Relaxed structures: Ni2GaBi

A uniaxial stress strained Ni2GaBi along [001]. Positive strain is tensile. Indices refer to the conventional cell of the ordered crystal (Pmc21). The atoms and the rest of the lattice relaxed, so that the only stress is the imposed one.

Ni2GaBi (Pmc21), -2.4% uniaxial strain along [001], relaxed in PBEsol (VASP):
{"group": "Pmc2_1", "cell": {"a": 3.734, "b": 6.071, "c": 5.576}, "sites": [["Bi", "2a", 0, 0.3478, 0.1727], ["Ga", "2b", 0.5, 0.1001, 0.7977], ["Ni", "2a", 0, 0.0594, 0.5181], ["Ni", "2b", 0.5, 0.3885, 0.5116]]}

Ni2GaBi (Pmc21), -1.2% uniaxial strain along [001], relaxed in PBEsol (VASP):
{"group": "Pmc2_1", "cell": {"a": 3.717, "b": 6.037, "c": 5.645}, "sites": [["Bi", "2a", 0, 0.3485, 0.1732], ["Ga", "2b", 0.5, 0.1002, 0.7981], ["Ni", "2a", 0, 0.06, 0.518], ["Ni", "2b", 0.5, 0.3864, 0.5107]]}

Ni2GaBi (Pmc21), +1.2% uniaxial strain along [001], relaxed in PBEsol (VASP):
{"group": "Pmc2_1", "cell": {"a": 3.683, "b": 5.97, "c": 5.782}, "sites": [["Bi", "2a", 0, 0.3505, 0.1746], ["Ga", "2b", 0.5, 0.101, 0.7989], ["Ni", "2a", 0, 0.0605, 0.5177], ["Ni", "2b", 0.5, 0.382, 0.5088]]}

Ni2GaBi (Pmc21), +2.4% uniaxial strain along [001], relaxed in PBEsol (VASP):
{"group": "Pmc2_1", "cell": {"a": 3.665, "b": 5.937, "c": 5.851}, "sites": [["Bi", "2a", 0, 0.3518, 0.1753], ["Ga", "2b", 0.5, 0.1014, 0.7992], ["Ni", "2a", 0, 0.0604, 0.5178], ["Ni", "2b", 0.5, 0.3793, 0.5078]]}

Ni2GaBi (Pmc21), +2.4% uniaxial strain along [001], other dimensions held, relaxed in PBEsol (VASP):
{"group": "Pmc2_1", "cell": {"a": 3.698, "b": 6.007, "c": 5.851}, "sites": [["Bi", "2a", 0, 0.3516, 0.1761], ["Ga", "2b", 0.5, 0.0988, 0.7973], ["Ni", "2a", 0, 0.0589, 0.517], ["Ni", "2b", 0.5, 0.3788, 0.5096]]}
